Crystal record: Gd2TiAlO6 (P4/mmm)

This crystal was derived from La2TiAlO6 (P4/mmm; itself made from LaAlO3 by substitution) by replacing La by Gd.

Structure relaxed by PBEsol in the program VASP. Relaxed separately: the machine-learned potential SevenNet-l3i5.

Computing times, on virtual CPUs of a shared server
Method | k-points | One run
PBEsol (VASP) | 6×6×9 | 4.8 min on 16 CPUs
SevenNet-l3i5 | n/a | 1.1 s on 1 CPU
One run is the wall time to compute the 10-atom cell from scratch, at fixed geometry with those k-points, plus any analysis of its bands, orbitals and charges, which differs between methods.

A machine-learned potential finds that this structure, once disturbed, distorts and gains at least 124 meV per atom. The density of states is a broadened average over interpolated bands, and can be 20% or more from the value at the Fermi level itself. The orbitals' densities at the program's own Fermi level add up to more than the PBEsol density of states. Two such values in three are over 10% too low, and some by half. PBEsol often misses the gap of magnetic compounds like this one. PBEsol: Without U the 4f levels lie too near the Fermi level. The spins were started parallel, and another order may lie lower.

Formation energy (eV/atom): PBEsol gives −3.262, SevenNet-l3i5 gives −3.105
Spin moment per atom (μB): PBEsol gives 1.30
Volume per atom (Å³): PBEsol gives 10.87, SevenNet-l3i5 gives 11.18
Bulk modulus (GPa): SevenNet-l3i5 gives 198
Density of states at E_F (states/eV per atom): PBEsol gives 0.72

It has no band gap in PBEsol, and the states at the Fermi level are mainly Gd f.

At 0 K, SevenNet-l3i5 finds it unstable, with imaginary vibration at the zone centre (down to 224i cm⁻¹).

data_Gd2TiAlO6
_symmetry_space_group_name_H-M 'P4/mmm'
_symmetry_Int_Tables_number 123
_cell_length_a 5.345
_cell_length_b 5.345
_cell_length_c 3.805
_cell_angle_alpha 90
_cell_angle_beta 90
_cell_angle_gamma 90
loop_
_atom_site_label
_atom_site_fract_x
_atom_site_fract_y
_atom_site_fract_z
O1 0.2557 0.2557 0
O2 0 0 0.5
O3 0.5 0.5 0.5
Al1 0.5 0.5 0
Ti1 0 0 0
Gd1 0 0.5 0.5